Relaxed structures: Mo3B2

In Mo3B2, every B atom was replaced by C or Al. Each began in the structure of Mo3B2, and the atoms and the lattice relaxed within its symmetry.

Mo3B2 (P4/mbm), relaxed in r2SCAN (VASP):
{"group": "P4/mbm", "cell": {"a": 6.018, "c": 3.148}, "sites": [["B", "4g", 0.1124, 0.3876, 0], ["Mo", "2a", 0, 0, 0], ["Mo", "4h", 0.1728, 0.6728, 0.5]]}

Mo3B2 (P4/mbm), relaxed in r2SCAN+rVV10 (VASP):
{"group": "P4/mbm", "cell": {"a": 6.008, "c": 3.142}, "sites": [["B", "4g", 0.1127, 0.3873, 0], ["Mo", "2a", 0, 0, 0], ["Mo", "4h", 0.1726, 0.6726, 0.5]]}

Mo3B2 (P4/mbm), relaxed in mBEEF (VASP):
{"group": "P4/mbm", "cell": {"a": 5.98, "c": 3.133}, "sites": [["B", "4g", 0.1113, 0.3887, 0], ["Mo", "2a", 0, 0, 0], ["Mo", "4h", 0.174, 0.674, 0.5]]}

Mo3C2 (P4/mbm), unstable to distortion according to a learned potential, relaxed in r2SCAN (VASP):
{"group": "P4/mbm", "cell": {"a": 6.112, "c": 2.951}, "sites": [["C", "4g", 0.1579, 0.3421, 0], ["Mo", "2a", 0, 0, 0], ["Mo", "4h", 0.1482, 0.6482, 0.5]]}

Mo3C2 (P4/mbm), unstable to distortion according to a learned potential, relaxed in PBEsol (VASP):
{"group": "P4/mbm", "cell": {"a": 6.071, "c": 2.927}, "sites": [["C", "4g", 0.1563, 0.3437, 0], ["Mo", "2a", 0, 0, 0], ["Mo", "4h", 0.1487, 0.6487, 0.5]]}

Mo3C2 (P4/mbm), unstable to distortion according to a learned potential, relaxed in r2SCAN+rVV10 (VASP):
{"group": "P4/mbm", "cell": {"a": 6.1, "c": 2.945}, "sites": [["C", "4g", 0.1575, 0.3425, 0], ["Mo", "2a", 0, 0, 0], ["Mo", "4h", 0.1483, 0.6483, 0.5]]}

Mo3C2 (P4/mbm), unstable to distortion according to a learned potential, relaxed in mBEEF (VASP):
{"group": "P4/mbm", "cell": {"a": 6.072, "c": 2.932}, "sites": [["C", "4g", 0.1572, 0.3428, 0], ["Mo", "2a", 0, 0, 0], ["Mo", "4h", 0.1482, 0.6482, 0.5]]}

Mo3Al2 (P4/mbm), unstable to distortion according to a learned potential, relaxed in PBEsol (VASP):
{"group": "P4/mbm", "cell": {"a": 6.725, "c": 3.318}, "sites": [["Al", "4g", 0.13, 0.37, 0], ["Mo", "2a", 0, 0, 0], ["Mo", "4h", 0.1707, 0.6707, 0.5]]}

Mo3Al2 (P4/mbm), unstable to distortion according to a learned potential, relaxed in r2SCAN+rVV10 (VASP):
{"group": "P4/mbm", "cell": {"a": 6.727, "c": 3.339}, "sites": [["Al", "4g", 0.1297, 0.3703, 0], ["Mo", "2a", 0, 0, 0], ["Mo", "4h", 0.1711, 0.6711, 0.5]]}

Mo3Al2 (P4/mbm), unstable to distortion according to a learned potential, relaxed in mBEEF (VASP):
{"group": "P4/mbm", "cell": {"a": 6.703, "c": 3.333}, "sites": [["Al", "4g", 0.1303, 0.3697, 0], ["Mo", "2a", 0, 0, 0], ["Mo", "4h", 0.1707, 0.6707, 0.5]]}

Mo3C2 (P4/mbm), held on the lattice of Mo3B2, relaxed in r2SCAN (VASP):
{"group": "P4/mbm", "cell": {"a": 6.018, "c": 3.148}, "sites": [["C", "4g", 0.1644, 0.3356, 0], ["Mo", "2a", 0, 0, 0], ["Mo", "4h", 0.1508, 0.6508, 0.5]]}

Mo3C2 (P4/mbm), held on the lattice of Mo3B2, relaxed in PBEsol (VASP):
{"group": "P4/mbm", "cell": {"a": 5.988, "c": 3.127}, "sites": [["C", "4g", 0.1606, 0.3394, 0], ["Mo", "2a", 0, 0, 0], ["Mo", "4h", 0.1512, 0.6512, 0.5]]}

Mo3C2 (P4/mbm), held on the lattice of Mo3B2, relaxed in r2SCAN+rVV10 (VASP):
{"group": "P4/mbm", "cell": {"a": 6.008, "c": 3.141}, "sites": [["C", "4g", 0.1636, 0.3364, 0], ["Mo", "2a", 0, 0, 0], ["Mo", "4h", 0.1508, 0.6508, 0.5]]}

Mo3C2 (P4/mbm), held on the lattice of Mo3B2, relaxed in mBEEF (VASP):
{"group": "P4/mbm", "cell": {"a": 5.981, "c": 3.132}, "sites": [["C", "4g", 0.1635, 0.3365, 0], ["Mo", "2a", 0, 0, 0], ["Mo", "4h", 0.151, 0.651, 0.5]]}
